Relaxed structures: Lu2Sc6SbAs7

A uniaxial stress strained Lu2Sc6SbAs7 along [010]. Positive strain is tensile. Indices refer to the conventional cell of the ordered crystal (Imm2). The atoms and the rest of the lattice relaxed, so that the only stress is the imposed one.

Lu2Sc6SbAs7 (Imm2), relaxed in SG4 (VASP):
{"group": "Imm2", "cell": {"a": 7.818, "b": 11.016, "c": 7.8}, "sites": [["As", "2a", 0, 0, 0.993], ["As", "2b", 0, 0.5, 0.0055], ["As", "2b", 0, 0.5, 0.4947], ["As", "8e", 0.2498, 0.2469, 0.7497], ["Lu", "4c", 0.2451, 0.5, 0.7439], ["Sb", "2a", 0, 0, 0.5096], ["Sc", "4c", 0.2418, 0.5, 0.2567], ["Sc", "4d", 0, 0.25, 0], ["Sc", "4d", 0, 0.2561, 0.4987]]}

Lu2Sc6SbAs7 (Imm2), -2% uniaxial strain along [010], relaxed in r2SCAN (VASP):
{"group": "Imm2", "cell": {"a": 7.934, "b": 10.934, "c": 7.932}, "sites": [["As", "2a", 0, 0, 0.9943], ["As", "2b", 0, 0.5, 0.0049], ["As", "2b", 0, 0.5, 0.4949], ["As", "8e", 0.2499, 0.2469, 0.7499], ["Lu", "4c", 0.2447, 0.5, 0.7437], ["Sb", "2a", 0, 0, 0.5081], ["Sc", "4c", 0.2427, 0.5, 0.2563], ["Sc", "4d", 0, 0.25, 0.0001], ["Sc", "4d", 0, 0.256, 0.4989]]}

Lu2Sc6SbAs7 (Imm2), -2% uniaxial strain along [010], relaxed in PBEsol (GPAW):
{"group": "Imm2", "cell": {"a": 7.831, "b": 10.796, "c": 7.829}, "sites": [["As", "2a", 0, 0, 0.9936], ["As", "2b", 0, 0.5, 0.0052], ["As", "2b", 0, 0.5, 0.4949], ["As", "8e", 0.2498, 0.2467, 0.7497], ["Lu", "4c", 0.2451, 0.5, 0.744], ["Sb", "2a", 0, 0, 0.509], ["Sc", "4c", 0.2422, 0.5, 0.2565], ["Sc", "4d", 0, 0.25, 0], ["Sc", "4d", 0, 0.2561, 0.4987]]}

Lu2Sc6SbAs7 (Imm2), -2% uniaxial strain along [010], relaxed in SG4 (VASP):
{"group": "Imm2", "cell": {"a": 7.829, "b": 10.795, "c": 7.827}, "sites": [["As", "2a", 0, 0, 0.9932], ["As", "2b", 0, 0.5, 0.0053], ["As", "2b", 0, 0.5, 0.4949], ["As", "8e", 0.2497, 0.2466, 0.7497], ["Lu", "4c", 0.2451, 0.5, 0.7439], ["Sb", "2a", 0, 0, 0.5095], ["Sc", "4c", 0.2418, 0.5, 0.2567], ["Sc", "4d", 0, 0.25, 0], ["Sc", "4d", 0, 0.2563, 0.4985]]}

Lu2Sc6SbAs7 (Imm2), -1% uniaxial strain along [010], relaxed in r2SCAN (VASP):
{"group": "Imm2", "cell": {"a": 7.923, "b": 11.045, "c": 7.921}, "sites": [["As", "2a", 0, 0, 0.5058], ["As", "2b", 0, 0.5, 0.0052], ["As", "2b", 0, 0.5, 0.495], ["As", "8e", 0.25, 0.247, 0.7501], ["Lu", "4c", 0.2448, 0.5, 0.7563], ["Sb", "2a", 0, 0, 0.9917], ["Sc", "4c", 0.2426, 0.5, 0.2437], ["Sc", "4d", 0, 0.25, 0.4999], ["Sc", "4d", 0, 0.2559, 0.0011]]}

Lu2Sc6SbAs7 (Imm2), -1% uniaxial strain along [010], relaxed in PBEsol (GPAW):
{"group": "Imm2", "cell": {"a": 7.822, "b": 10.906, "c": 7.82}, "sites": [["As", "2a", 0, 0, 0.9935], ["As", "2b", 0, 0.5, 0.0053], ["As", "2b", 0, 0.5, 0.4948], ["As", "8e", 0.2498, 0.2468, 0.7497], ["Lu", "4c", 0.2451, 0.5, 0.744], ["Sb", "2a", 0, 0, 0.509], ["Sc", "4c", 0.2422, 0.5, 0.2565], ["Sc", "4d", 0, 0.25, 0], ["Sc", "4d", 0, 0.256, 0.4988]]}

Lu2Sc6SbAs7 (Imm2), -1% uniaxial strain along [010], relaxed in SG4 (VASP):
{"group": "Imm2", "cell": {"a": 7.82, "b": 10.905, "c": 7.819}, "sites": [["As", "2a", 0, 0, 0.9931], ["As", "2b", 0, 0.5, 0.0054], ["As", "2b", 0, 0.5, 0.4948], ["As", "8e", 0.2497, 0.2467, 0.7497], ["Lu", "4c", 0.2451, 0.5, 0.7439], ["Sb", "2a", 0, 0, 0.5096], ["Sc", "4c", 0.2419, 0.5, 0.2567], ["Sc", "4d", 0, 0.25, 0], ["Sc", "4d", 0, 0.2562, 0.4986]]}

Lu2Sc6SbAs7 (Imm2), +1% uniaxial strain along [010], relaxed in r2SCAN (VASP):
{"group": "Imm2", "cell": {"a": 7.896, "b": 11.268, "c": 7.893}, "sites": [["As", "2a", 0, 0, 0.506], ["As", "2b", 0, 0.5, 0.0052], ["As", "2b", 0, 0.5, 0.4948], ["As", "8e", 0.25, 0.2526, 0.2502], ["Lu", "4c", 0.2449, 0.5, 0.7562], ["Sb", "2a", 0, 0, 0.9914], ["Sc", "4c", 0.2425, 0.5, 0.2437], ["Sc", "4d", 0, 0.25, 0.5], ["Sc", "4d", 0, 0.2557, 0.001]]}

Lu2Sc6SbAs7 (Imm2), +1% uniaxial strain along [010], relaxed in PBEsol (GPAW):
{"group": "Imm2", "cell": {"a": 7.797, "b": 11.127, "c": 7.796}, "sites": [["As", "2a", 0, 0, 0.5067], ["As", "2b", 0, 0.5, 0.0054], ["As", "2b", 0, 0.5, 0.4944], ["As", "8e", 0.2498, 0.2471, 0.7503], ["Lu", "4c", 0.245, 0.5, 0.756], ["Sb", "2a", 0, 0, 0.9909], ["Sc", "4c", 0.2423, 0.5, 0.2435], ["Sc", "4d", 0, 0.25, 0.5001], ["Sc", "4d", 0, 0.2559, 0.0011]]}

Lu2Sc6SbAs7 (Imm2), +1% uniaxial strain along [010], relaxed in SG4 (VASP):
{"group": "Imm2", "cell": {"a": 7.797, "b": 11.126, "c": 7.796}, "sites": [["As", "2a", 0, 0, 0.507], ["As", "2b", 0, 0.5, 0.0054], ["As", "2b", 0, 0.5, 0.4943], ["As", "8e", 0.2498, 0.247, 0.7503], ["Lu", "4c", 0.2451, 0.5, 0.7561], ["Sb", "2a", 0, 0, 0.9904], ["Sc", "4c", 0.2419, 0.5, 0.2433], ["Sc", "4d", 0, 0.25, 0.5001], ["Sc", "4d", 0, 0.2561, 0.0013]]}

Lu2Sc6SbAs7 (Imm2), +2% uniaxial strain along [010], relaxed in r2SCAN (VASP):
{"group": "Imm2", "cell": {"a": 7.885, "b": 11.38, "c": 7.882}, "sites": [["As", "2a", 0, 0, 0.5062], ["As", "2b", 0, 0.5, 0.0052], ["As", "2b", 0, 0.5, 0.4947], ["As", "8e", 0.2499, 0.2524, 0.2503], ["Lu", "4c", 0.2449, 0.5, 0.7561], ["Sb", "2a", 0, 0, 0.9912], ["Sc", "4c", 0.2424, 0.5, 0.2436], ["Sc", "4d", 0, 0.25, 0.5], ["Sc", "4d", 0, 0.2556, 0.0011]]}

Lu2Sc6SbAs7 (Imm2), +2% uniaxial strain along [010], relaxed in PBEsol (GPAW):
{"group": "Imm2", "cell": {"a": 7.788, "b": 11.237, "c": 7.786}, "sites": [["As", "2a", 0, 0, 0.5068], ["As", "2b", 0, 0.5, 0.0055], ["As", "2b", 0, 0.5, 0.4944], ["As", "8e", 0.2498, 0.2473, 0.7503], ["Lu", "4c", 0.245, 0.5, 0.7561], ["Sb", "2a", 0, 0, 0.9909], ["Sc", "4c", 0.2422, 0.5, 0.2435], ["Sc", "4d", 0, 0.25, 0.5001], ["Sc", "4d", 0, 0.2558, 0.0011]]}

Lu2Sc6SbAs7 (Imm2), +2% uniaxial strain along [010], relaxed in SG4 (VASP):
{"group": "Imm2", "cell": {"a": 7.788, "b": 11.236, "c": 7.787}, "sites": [["As", "2a", 0, 0, 0.5071], ["As", "2b", 0, 0.5, 0.0055], ["As", "2b", 0, 0.5, 0.4942], ["As", "8e", 0.2498, 0.2472, 0.7504], ["Lu", "4c", 0.245, 0.5, 0.7561], ["Sb", "2a", 0, 0, 0.9903], ["Sc", "4c", 0.2419, 0.5, 0.2433], ["Sc", "4d", 0, 0.25, 0.5001], ["Sc", "4d", 0, 0.256, 0.0012]]}

Lu2Sc6SbAs7 (Imm2), +2% uniaxial strain along [010], other dimensions held, relaxed in r2SCAN (VASP):
{"group": "Imm2", "cell": {"a": 7.918, "b": 11.38, "c": 7.901}, "sites": [["As", "2a", 0, 0, 0.5062], ["As", "2b", 0, 0.5, 0.0051], ["As", "2b", 0, 0.5, 0.4948], ["As", "8e", 0.2499, 0.2525, 0.2503], ["Lu", "4c", 0.245, 0.5, 0.7561], ["Sb", "2a", 0, 0, 0.9911], ["Sc", "4c", 0.2424, 0.5, 0.2436], ["Sc", "4d", 0, 0.25, 0.5], ["Sc", "4d", 0, 0.2556, 0.0012]]}

Lu2Sc6SbAs7 (Imm2), +2% uniaxial strain along [010], other dimensions held, relaxed in PBEsol (GPAW):
{"group": "Imm2", "cell": {"a": 7.817, "b": 11.237, "c": 7.802}, "sites": [["As", "2a", 0, 0, 0.5067], ["As", "2b", 0, 0.5, 0.0054], ["As", "2b", 0, 0.5, 0.4944], ["As", "8e", 0.2499, 0.2473, 0.7503], ["Lu", "4c", 0.245, 0.5, 0.756], ["Sb", "2a", 0, 0, 0.9909], ["Sc", "4c", 0.2422, 0.5, 0.2435], ["Sc", "4d", 0, 0.25, 0.5001], ["Sc", "4d", 0, 0.2558, 0.0011]]}

Lu2Sc6SbAs7 (Imm2), +2% uniaxial strain along [010], other dimensions held, relaxed in SG4 (VASP):
{"group": "Imm2", "cell": {"a": 7.817, "b": 11.236, "c": 7.8}, "sites": [["As", "2a", 0, 0, 0.5071], ["As", "2b", 0, 0.5, 0.0055], ["As", "2b", 0, 0.5, 0.4943], ["As", "8e", 0.2498, 0.2471, 0.7503], ["Lu", "4c", 0.245, 0.5, 0.7561], ["Sb", "2a", 0, 0, 0.9904], ["Sc", "4c", 0.2419, 0.5, 0.2433], ["Sc", "4d", 0, 0.25, 0.5001], ["Sc", "4d", 0, 0.256, 0.0012]]}
